Relaxed structures: CaCuPtGe2

One point defect at a time was put into CaCuPtGe2: Ca vacancy; Ge vacancy; Pt-on-Ge antisite. The perfect cell has 25 atoms. Its lattice was held, and the atoms relaxed.

A neutral Ca vacancy in CaCuPtGe2 (I-4m2), 25-atom cell, relaxed in r2SCAN:
{"group": "I-4", "cell": {"a": 9.415, "c": 10.218}, "sites": [["Ca", "8g", 0.1003, 0.3007, 0.4988], ["Cu", "2c", 0, 0.5, 0.25], ["Cu", "8g", 0.0992, 0.7975, 0.7465], ["Ge", "4e", 0, 0, 0.3759], ["Ge", "8g", 0.0945, 0.2929, 0.1247], ["Ge", "8g", 0.0967, 0.2971, 0.8783], ["Pt", "2d", 0, 0.5, 0.75], ["Pt", "8g", 0.1064, 0.7972, 0.2546]]}

A neutral Ca vacancy in CaCuPtGe2 (I-4m2), 25-atom cell, relaxed in PBEsol:
{"group": "I-4", "cell": {"a": 9.356, "c": 10.183}, "sites": [["Ca", "8g", 0.0976, 0.2989, 0.4912], ["Cu", "2c", 0, 0.5, 0.25], ["Cu", "8g", 0.091, 0.7858, 0.7421], ["Ge", "4e", 0, 0, 0.3728], ["Ge", "8g", 0.0855, 0.2817, 0.1363], ["Ge", "8g", 0.0917, 0.3028, 0.8904], ["Pt", "2d", 0, 0.5, 0.75], ["Pt", "8g", 0.127, 0.8031, 0.2575]]}

A neutral Ge vacancy in CaCuPtGe2 (I-4m2), 25-atom cell, relaxed in r2SCAN:
24
Lattice="2.1052 6.3155 5.1091 -6.3155 2.1052 5.1091 6.3155 -2.1052 5.1091" pbc="T T T"
Pt 2.673 0.027 2.916
Ge 0.232 0.18 3.704
Ge 4.21 0 4.936
Ca -2.105 2.105 5.18
Ca 2.118 2.227 5.21
Ca 2.093 6.194 5.21
Ge -0.068 4.031 6.488
Ge 4.278 4.389 6.488
Ge 0.322 0.13 6.64
Ge -4.532 4.08 6.64
Cu 2.839 -0.001 7.356
Cu 5.582 0.001 7.356
Cu 2.105 4.21 7.719
Pt 4.122 2.309 7.771
Cu -2.175 4.364 7.756
Pt 0.088 6.111 7.771
Pt -0.568 2.078 8.025
Ge 1.874 1.925 8.813
Ge 6.262 1.884 8.922
Ge -2.051 6.537 8.922
Ca 4.106 4.109 10.288
Ca 0.104 4.312 10.288
Pt 2.105 4.21 12.808
Cu 0.069 6.162 12.866

A neutral Ge vacancy in CaCuPtGe2 (I-4m2), 25-atom cell, relaxed in PBEsol:
24
Lattice="2.092 6.2759 5.0915 -6.2759 2.092 5.0915 6.2759 -2.092 5.0915" pbc="T T T"
Pt 2.707 0.023 2.948
Ge 0.248 0.2 3.686
Ge 4.184 0 5.038
Ca -2.092 2.092 5.158
Ca 2.118 2.231 5.182
Ca 2.066 6.137 5.182
Ge -0.068 3.982 6.473
Ge 4.252 4.386 6.473
Ge 0.316 0.153 6.623
Ge -4.5 4.031 6.623
Cu 2.813 -0.008 7.298
Cu 5.555 0.008 7.298
Pt 4.089 2.278 7.705
Cu 2.092 4.184 7.701
Cu -2.159 4.36 7.726
Pt 0.095 6.09 7.705
Pt -0.615 2.069 8.04
Ge 1.844 1.892 8.777
Ge 6.216 1.844 8.884
Ge -2.032 6.524 8.884
Ca 4.073 4.065 10.236
Ca 0.111 4.303 10.236
Pt 2.092 4.184 12.755
Cu 0.067 6.1 12.818

A neutral Pt-on-Ge antisite in CaCuPtGe2 (I-4m2), 25-atom cell, relaxed in r2SCAN:
25
Lattice="2.1052 6.3155 5.1091 -6.3155 2.1052 5.1091 6.3155 -2.1052 5.1091" pbc="T T T"
Pt 1.799 -0.037 2.453
Cu -0.075 2.063 2.594
Ca 2.16 2.038 5.031
Ca -2.105 2.105 5.258
Ge 4.21 0 6.211
Ge 0.022 0.001 6.422
Ge 4.244 4.144 6.431
Ge -4.232 4.209 6.422
Ge -0.033 4.276 6.431
Pt 0.307 2.142 7.562
Cu -2.139 4.412 7.605
Cu 2.18 0.042 7.703
Pt 4.301 1.989 7.657
Cu 2.105 4.21 7.686
Pt -0.09 6.432 7.657
Pt -2.105 2.105 8.948
Ge 6.339 2.03 9.037
Ge 2.244 2.128 9.024
Ge 1.966 6.293 9.024
Ge -2.129 6.391 9.037
Ca -0.055 0.067 10.14
Ca -0.036 4.139 10.14
Ca 4.246 4.282 10.14
Cu 0.034 6.113 12.714
Pt 2.105 4.21 12.818

A neutral Pt-on-Ge antisite in CaCuPtGe2 (I-4m2), 25-atom cell, relaxed in PBEsol:
25
Lattice="2.092 6.2759 5.0915 -6.2759 2.092 5.0915 6.2759 -2.092 5.0915" pbc="T T T"
Pt 1.796 -0.042 2.46
Cu -0.08 2.045 2.576
Ca 2.148 2.024 5.008
Ca -2.092 2.092 5.25
Ge 4.184 0 6.165
Ge 0.026 0.004 6.402
Ge 4.219 4.111 6.409
Ge -4.21 4.18 6.402
Ge -0.035 4.256 6.409
Pt 4.27 1.966 7.629
Pt 0.296 2.134 7.551
Cu -2.127 4.378 7.589
Pt -0.086 6.402 7.629
Cu 2.172 0.047 7.667
Cu 2.092 4.184 7.654
Pt -2.092 2.092 8.891
Ge 6.298 2.01 9.01
Ge 2.233 2.117 9.003
Ge 1.951 6.251 9.003
Ge -2.114 6.358 9.01
Ca -0.056 0.068 10.099
Ca -0.038 4.116 10.104
Ca 4.222 4.252 10.104
Cu 0.035 6.081 12.681
Pt 2.092 4.184 12.773
